Relaxed structures: Pb2SeTe

One point defect at a time was put into Pb2SeTe: Pb-on-Te antisite (site 2 of 2); Pb vacancy (next to 2 Se and 4 Te). The perfect cell has 24 atoms. Its lattice was held, and the atoms relaxed.

Pb2SeTe (P-1), relaxed in PBEsol (GPAW):
{"group": "P-1", "cell": {"a": 4.429, "b": 7.655, "c": 11.715, "alpha": 108.97, "beta": 100.9, "gamma": 90.0}, "sites": [["Pb", "2i", 0.0852, 0.4133, 0.1701], ["Pb", "2i", 0.2557, 0.2288, 0.5105], ["Pb", "2i", 0.4185, 0.0782, 0.8364], ["Se", "1a", 0, 0, 0], ["Se", "2i", 0.1611, 0.8301, 0.3221], ["Te", "1e", 0.5, 0.5, 0], ["Te", "2i", 0.3272, 0.6628, 0.6543]]}

A neutral Pb-on-Te antisite (site 2 of 2) in Pb2SeTe (P-1), 24-atom cell, relaxed in PBEsol (GPAW):
24
Lattice="-2.5451 4.4293 7.2197 2.5451 4.4293 -7.2197 -11.5037 2.2147 -0.0179" pbc="T T T"
Se -1.598 4.415 -6.007
Te -5.861 4.4 -4.807
Pb -8.112 6.679 -4.269
Te 1.273 2.215 -3.61
Pb -0.856 4.465 -2.977
Te -3.132 6.642 -2.443
Pb -5.271 4.432 -1.662
Pb -5.266 8.87 -1.649
Se -7.349 6.668 -1.228
Pb -9.404 4.446 -0.576
Pb -9.441 8.887 -0.61
Se 0 0 0
Se 0 4.429 0
Pb -2.062 2.187 0.592
Pb -2.1 6.627 0.559
Se -4.155 4.406 1.21
Pb -6.238 2.203 1.631
Pb -6.232 6.642 1.644
Te -8.372 4.432 2.425
Pb -10.648 6.608 2.959
Pb -1.273 2.215 3.61
Pb -3.391 4.395 4.251
Te -5.643 6.674 4.79
Se -9.905 6.659 5.989

A neutral Pb vacancy (next to 2 Se and 4 Te) in Pb2SeTe (P-1), 24-atom cell, relaxed in PBEsol (GPAW):
23
Lattice="-2.5451 4.4293 7.2197 2.5451 4.4293 -7.2197 -11.5037 2.2147 -0.0179" pbc="T T T"
Se -1.596 4.426 -5.991
Te -5.874 4.455 -4.822
Te -10.107 4.554 -3.655
Te -10.136 8.78 -3.64
Pb -0.911 4.429 -3.004
Te -3.071 6.693 -2.454
Pb -5.293 4.49 -1.686
Pb -5.358 8.817 -1.667
Se -7.318 6.651 -1.083
Pb -9.467 4.413 -0.568
Pb -9.474 8.88 -0.563
Se -11.489 6.656 -0.007
Pb -2.118 2.164 0.598
Pb -2.093 6.66 0.58
Se -4.143 4.404 1.128
Pb -6.231 2.215 1.649
Pb -6.419 6.577 1.708
Te -8.479 4.347 2.446
Pb -10.61 6.649 2.957
Pb -3.242 4.473 4.214
Te -5.613 6.633 4.827
Se -9.888 6.661 5.987
Se -2.567 4.426 7.069
